Relaxed structures: Pd2Ag2Al

One point defect at a time was put into Pd2Ag2Al: Pd vacancy; Ag vacancy. The perfect cell has 25 atoms. Its lattice was held, and the atoms relaxed.

Pd2Ag2Al (I4/mmm), relaxed in PBEsol:
{"group": "I4/mmm", "cell": {"a": 2.89, "c": 18.12}, "sites": [["Ag", "4e", 0, 0, 0.1949], ["Al", "2a", 0, 0, 0], ["Pd", "4e", 0, 0, 0.4149]]}

A neutral Pd vacancy in Pd2Ag2Al (I4/mmm), 25-atom cell, relaxed in r2SCAN:
{"group": "I4", "cell": {"a": 6.506, "c": 18.317}, "sites": [["Ag", "2a", 0, 0, 0.6064], ["Ag", "2a", 0, 0, 0.9939], ["Ag", "8c", 0.0991, 0.2962, 0.1084], ["Ag", "8c", 0.1005, 0.3008, 0.4949], ["Al", "2a", 0, 0, 0.7996], ["Al", "8c", 0.0992, 0.2965, 0.2981], ["Pd", "2a", 0, 0, 0.3825], ["Pd", "8c", 0.1008, 0.3019, 0.7165], ["Pd", "8c", 0.101, 0.301, 0.8829]]}

A neutral Pd vacancy in Pd2Ag2Al (I4/mmm), 25-atom cell, relaxed in PBEsol:
{"group": "I4", "cell": {"a": 6.462, "c": 18.12}, "sites": [["Ag", "2a", 0, 0, 0.6056], ["Ag", "2a", 0, 0, 0.9944], ["Ag", "8c", 0.0989, 0.2958, 0.1078], ["Ag", "8c", 0.1005, 0.301, 0.4955], ["Al", "2a", 0, 0, 0.7998], ["Al", "8c", 0.099, 0.2954, 0.2978], ["Pd", "2a", 0, 0, 0.3841], ["Pd", "8c", 0.0995, 0.3015, 0.7153], ["Pd", "8c", 0.1008, 0.3013, 0.8839]]}

A neutral Ag vacancy in Pd2Ag2Al (I4/mmm), 25-atom cell, relaxed in r2SCAN:
{"group": "I4", "cell": {"a": 6.506, "c": 18.317}, "sites": [["Ag", "2a", 0, 0, 0.6044], ["Ag", "8c", 0.0984, 0.2978, 0.1044], ["Ag", "8c", 0.1055, 0.303, 0.4941], ["Al", "2a", 0, 0, 0.8012], ["Al", "8c", 0.0999, 0.3005, 0.3007], ["Pd", "2a", 0, 0, 0.2164], ["Pd", "2a", 0, 0, 0.385], ["Pd", "8c", 0.0998, 0.3, 0.8848], ["Pd", "8c", 0.1004, 0.2995, 0.7155]]}

A neutral Ag vacancy in Pd2Ag2Al (I4/mmm), 25-atom cell, relaxed in PBEsol:
{"group": "I4", "cell": {"a": 6.462, "c": 18.12}, "sites": [["Ag", "2a", 0, 0, 0.6039], ["Ag", "8c", 0.0983, 0.2973, 0.1037], ["Ag", "8c", 0.1041, 0.3025, 0.4948], ["Al", "2a", 0, 0, 0.8012], ["Al", "8c", 0.0999, 0.3007, 0.3007], ["Pd", "2a", 0, 0, 0.2153], ["Pd", "2a", 0, 0, 0.386], ["Pd", "8c", 0.0998, 0.2997, 0.8861], ["Pd", "8c", 0.1004, 0.2995, 0.7144]]}
